Relaxed structures: Hf2TiNi4Si4

One point defect at a time was put into Hf2TiNi4Si4: Si vacancy (next to 2 Hf, 6 Ni and 1 Ti); Si-on-Ni antisite. The perfect cell has 33 atoms. Its lattice was held, and the atoms relaxed.

Hf2TiNi4Si4 (Immm), relaxed in r2SCAN:
{"group": "Immm", "cell": {"a": 3.817, "b": 6.267, "c": 12.468}, "sites": [["Hf", "4i", 0, 0, 0.3737], ["Ni", "8l", 0, 0.1998, 0.177], ["Si", "4g", 0, 0.2993, 0], ["Si", "4j", 0, 0.5, 0.2898], ["Ti", "2b", 0, 0.5, 0.5]]}

Hf2TiNi4Si4 (Immm), relaxed in PBEsol:
{"group": "Immm", "cell": {"a": 3.804, "b": 6.237, "c": 12.434}, "sites": [["Hf", "4i", 0, 0, 0.3743], ["Ni", "8l", 0, 0.1997, 0.1769], ["Si", "4g", 0, 0.2979, 0], ["Si", "4j", 0, 0.5, 0.2897], ["Ti", "2b", 0, 0.5, 0.5]]}

Hf2TiNi4Si4 (Immm), relaxed in r2SCAN+rVV10:
{"group": "Immm", "cell": {"a": 3.808, "b": 6.25, "c": 12.442}, "sites": [["Hf", "4i", 0, 0, 0.3737], ["Ni", "8l", 0, 0.1998, 0.177], ["Si", "4g", 0, 0.299, 0], ["Si", "4j", 0, 0.5, 0.2899], ["Ti", "2b", 0, 0.5, 0.5]]}

A neutral Si vacancy (next to 2 Hf, 6 Ni and 1 Ti) in Hf2TiNi4Si4 (Immm), 33-atom cell, relaxed in r2SCAN:
32
Lattice="-1.9084 -3.1337 6.2339 1.9084 3.1337 6.2339 -7.6336 6.2675 0" pbc="T T T"
Ni -0.067 1.239 2.224
Ni -7.69 5.001 2.204
Si -5.759 6.254 2.609
Si -3.802 3.14 3.604
Ni -5.724 1.888 4.018
Ni -5.726 4.379 4.018
Ni -1.901 4.422 4.03
Ni -1.898 1.92 4.066
Hf -3.725 0.019 4.593
Hf -0.092 -0.019 4.593
Hf -3.817 6.267 4.648
Si -1.93 -1.28 6.248
Si -5.703 1.265 6.215
Si -1.887 1.28 6.248
Ti -7.675 3.111 6.235
Ti -3.776 3.157 6.235
Si -5.747 5.003 6.215
Si -1.863 5.037 6.23
Si -5.771 7.498 6.23
Ti 0 3.134 6.333
Hf -3.796 0.036 7.823
Hf -0.021 -0.036 7.823
Hf -3.817 6.267 7.804
Ni -5.723 1.892 8.429
Ni -5.727 4.376 8.429
Ni -1.852 4.4 8.438
Ni -1.842 1.895 8.458
Si -3.783 3.147 8.843
Si -5.74 6.261 9.838
Si -1.908 0 9.857
Ni -0.01 1.214 10.3
Ni -7.641 4.979 10.264

A neutral Si vacancy (next to 2 Hf, 6 Ni and 1 Ti) in Hf2TiNi4Si4 (Immm), 33-atom cell, relaxed in PBEsol:
32
Lattice="-1.9022 -3.1185 6.2168 1.9022 3.1185 6.2168 -7.6089 6.237 0" pbc="T T T"
Ni -0.079 1.231 2.22
Ni -7.678 4.982 2.196
Si -5.744 6.226 2.601
Si -3.79 3.126 3.59
Ni -5.704 1.879 4.005
Ni -1.895 1.899 4.042
Ni -5.709 4.358 4.005
Ni -1.895 4.397 4.02
Hf -3.714 0.018 4.588
Hf -0.091 -0.018 4.588
Hf -3.804 6.237 4.642
Si -1.924 -1.28 6.229
Si -5.684 1.269 6.198
Si -1.881 1.28 6.229
Ti -7.65 3.095 6.215
Ti -3.764 3.142 6.215
Si -5.729 4.968 6.198
Si -1.856 5.006 6.213
Si -5.753 7.468 6.213
Ti 0 3.119 6.348
Hf -3.782 0.041 7.795
Hf -7.632 6.196 7.795
Hf -3.804 6.237 7.774
Ni -5.706 1.884 8.404
Ni -1.823 1.887 8.437
Ni -5.707 4.353 8.404
Ni -1.833 4.374 8.413
Si -3.767 3.13 8.818
Si -1.902 0 9.838
Si -5.721 6.23 9.807
Ni -7.616 4.959 10.237
Ni -0.007 1.22 10.259

A neutral Si vacancy (next to 2 Hf, 6 Ni and 1 Ti) in Hf2TiNi4Si4 (Immm), 33-atom cell, relaxed in r2SCAN+rVV10:
32
Lattice="-1.9041 -3.1248 6.2212 1.9041 3.1248 6.2212 -7.6166 6.2496 0" pbc="T T T"
Ni -0.073 1.234 2.22
Ni -7.679 4.989 2.199
Si -5.748 6.237 2.602
Si -3.794 3.131 3.597
Ni -5.711 1.882 4.008
Ni -5.714 4.367 4.008
Ni -1.897 4.409 4.022
Ni -1.895 1.911 4.054
Hf -3.716 0.019 4.584
Hf -0.092 -0.019 4.584
Hf -3.808 6.25 4.638
Si -1.926 -1.277 6.235
Si -5.69 1.264 6.202
Si -1.882 1.277 6.235
Ti -7.657 3.102 6.221
Ti -3.767 3.148 6.221
Si -5.734 4.986 6.202
Si -1.858 5.022 6.217
Si -5.758 7.477 6.217
Ti 0 3.125 6.334
Hf -3.786 0.039 7.806
Hf -7.638 6.211 7.806
Hf -3.808 6.25 7.787
Ni -5.711 1.887 8.411
Ni -1.831 1.891 8.442
Ni -5.713 4.363 8.411
Ni -1.841 4.385 8.42
Si -3.773 3.138 8.823
Si -1.904 0 9.842
Si -5.727 6.243 9.818
Ni -7.624 4.965 10.243
Ni -0.009 1.214 10.275

A neutral Si-on-Ni antisite in Hf2TiNi4Si4 (Immm), 33-atom cell, relaxed in r2SCAN:
33
Lattice="-1.9084 -3.1337 6.2339 1.9084 3.1337 6.2339 -7.6336 6.2675 0" pbc="T T T"
Si 0.016 1.202 2.188
Ni -7.628 5.147 2.157
Si -1.989 -0.063 2.65
Si -5.634 6.193 2.651
Si -3.805 3.092 3.622
Ni -1.854 1.868 4.035
Ni -1.941 4.379 4.044
Ni -5.733 1.897 4.062
Ni -5.712 4.364 4.059
Hf -3.845 0.024 4.659
Hf -7.61 6.234 4.685
Hf -3.81 6.299 4.676
Si -1.918 -1.25 6.156
Si -1.923 1.242 6.223
Ti -0.034 3.122 6.248
Ti -7.596 3.151 6.23
Si -5.707 5.035 6.24
Si -1.921 5.021 6.233
Si -5.72 7.545 6.223
Si -5.718 1.248 6.253
Ti -3.826 3.143 6.251
Hf -3.811 -0.023 7.799
Hf -0.007 0.017 7.787
Hf -3.815 6.28 7.823
Ni -5.678 1.856 8.45
Ni -1.957 1.881 8.398
Ni -5.734 4.379 8.411
Ni -1.91 4.373 8.414
Si -3.825 3.155 8.867
Si -5.729 6.262 9.826
Si -1.918 0.101 9.886
Ni -7.687 5.01 10.245
Ni 0.026 1.228 10.27

A neutral Si-on-Ni antisite in Hf2TiNi4Si4 (Immm), 33-atom cell, relaxed in PBEsol:
33
Lattice="-1.9022 -3.1185 6.2168 1.9022 3.1185 6.2168 -7.6089 6.237 0" pbc="T T T"
Ni -7.604 5.122 2.146
Si 0.018 1.206 2.198
Si -1.985 -0.067 2.643
Si -5.613 6.156 2.644
Si -3.793 3.073 3.611
Ni -5.716 1.887 4.05
Ni -1.844 1.86 4.019
Ni -1.941 4.358 4.035
Ni -5.691 4.339 4.053
Hf -3.831 0.02 4.652
Hf -7.586 6.197 4.679
Hf -3.8 6.269 4.67
Si -1.913 -1.257 6.144
Si -5.698 1.249 6.234
Si -1.919 1.24 6.2
Ti -7.567 3.136 6.211
Ti -3.814 3.127 6.235
Ti -0.039 3.103 6.231
Si -5.686 5.005 6.225
Si -1.916 4.991 6.216
Si -5.702 7.519 6.201
Hf -3.797 -0.024 7.77
Hf -0.008 0.02 7.757
Hf -3.803 6.255 7.794
Ni -5.654 1.845 8.425
Ni -1.956 1.875 8.367
Ni -5.716 4.356 8.389
Ni -1.905 4.351 8.391
Si -3.813 3.141 8.847
Si -5.709 6.234 9.793
Si -1.912 0.117 9.866
Ni 0.032 1.22 10.243
Ni -7.665 4.987 10.211

A neutral Si-on-Ni antisite in Hf2TiNi4Si4 (Immm), 33-atom cell, relaxed in r2SCAN+rVV10:
33
Lattice="-1.9041 -3.1248 6.2212 1.9041 3.1248 6.2212 -7.6166 6.2496 0" pbc="T T T"
Si 0.016 1.196 2.175
Ni -7.611 5.128 2.157
Si -1.985 -0.061 2.644
Si -5.622 6.177 2.646
Si -3.797 3.084 3.616
Ni -1.854 1.863 4.028
Ni -5.7 4.352 4.05
Ni -1.935 4.367 4.035
Ni -5.72 1.891 4.053
Hf -3.837 0.025 4.65
Hf -7.593 6.221 4.675
Hf -3.802 6.28 4.667
Si -1.913 -1.247 6.139
Si -5.706 1.247 6.24
Si -1.919 1.242 6.211
Ti -7.581 3.143 6.219
Ti -3.817 3.134 6.239
Ti -0.031 3.115 6.236
Si -5.695 5.018 6.227
Si -1.917 5.005 6.22
Si -5.706 7.524 6.212
Hf -3.802 -0.024 7.782
Hf -0.008 0.015 7.77
Hf -3.806 6.261 7.806
Ni -5.666 1.851 8.433
Ni -1.952 1.874 8.384
Ni -5.721 4.367 8.395
Ni -1.907 4.361 8.397
Si -3.816 3.146 8.849
Si -5.716 6.244 9.807
Si -1.913 0.095 9.867
Ni 0.025 1.225 10.245
Ni -7.666 4.997 10.227
